Computed properties of BiSbOS2 (Cmc21)

BiSbOS2 was modelled from Bi2OS2 (Cmc21) by replacing 50% of the Bi by Sb in an ordered pattern.

We optimised the atoms and lattice with plane-wave r2SCAN in VASP, keeping the symmetry. We then ran G0W0@r2SCAN (VASP) on the result. For comparison we relaxed it with PBEsol (GPAW).

Computing times, on virtual CPUs of a shared Intel Xeon server
Method | k-points | One run
r2SCAN (VASP) | 7×4×7 | not given
PBEsol (GPAW) | 7×4×7 | 4.4 min on 8 CPUs
mBJ (VASP) | 7×4×7 | not given
TASK (VASP) | 7×4×7 | not given
HSE06 (VASP) | 4×2×4 | not given
G0W0@r2SCAN (VASP) | 3×2×3 | not given
evGW0@PBEsol (VASP) | 3×2×3 | not given
One run is the wall time to compute the 10-atom cell from scratch, at fixed geometry with those k-points, plus any analysis of its bands, orbitals and charges, which differs between methods.

The G0W0@r2SCAN k-mesh misses a band edge, which was reached by a step of 0.21 eV along the r2SCAN bands. Spin-orbit coupling is left out of the properties listed below, though the crystal holds Bi and Sb. The formation energy's elemental references include the S8 molecule. Optical values are for the mean permittivity over polarisations, from direct transitions, broadened by 0.1 eV or more, and lack excitons, local fields and phonons. They have a k-mesh of their own (10×6×10), which can leave them a few per cent off. For G0W0@r2SCAN they come from the transitions of r2SCAN, all moved by the difference between the direct gaps, which can jump by a few tenths of an eV where that gap changes its k-point or its bands. The onset of absorption is not the band gap. In tests on known crystals, it was typically 23% too low in PBEsol and 8% too low in r2SCAN.

Method | Band gap (eV) | Formation energy (eV/atom) | Volume per atom (Å³) | Onset of strong absorption (10 per μm), in eV
r2SCAN | 1.15 | −0.650 | 22.32 | 2.24
G0W0@r2SCAN | 1.57 | n/a | n/a | 2.56
PBEsol | 0.78 | −0.636 | 20.98 | 1.66

In r2SCAN the gap is indirect; the valence edge is mainly S p; the conduction edge is mainly Sb p. The self-consistent evGW0@PBEsol in the program VASP gives a band gap of 1.51 eV.

At 0 K, the machine-learned potential MACE-MPA-0 finds no imaginary vibration in a supercell of 20 atoms. Its r2SCAN energy of mixing from Bi2OS2 and Sb2OS2 in the Cmc21 structure is +11 meV/atom.

The crystal is orthorhombic (Cmc21). Its primitive cell in POSCAR format:
BiSbOS2
1.0
3.8187 0 0
0 0 7.0747
1.9093 -8.2615 0
O S Bi Sb
2 4 2 2
Direct
0.1034 0.2037 0.7931
0.8966 0.7037 0.2069
0.313 0.9882 0.3741
0.687 0.4882 0.6259
0.4621 0.371 0.0757
0.5379 0.871 0.9243
0.0656 0.5215 0.8687
0.9344 0.0215 0.1313
0.3434 0.6303 0.3131
0.6566 0.1303 0.6869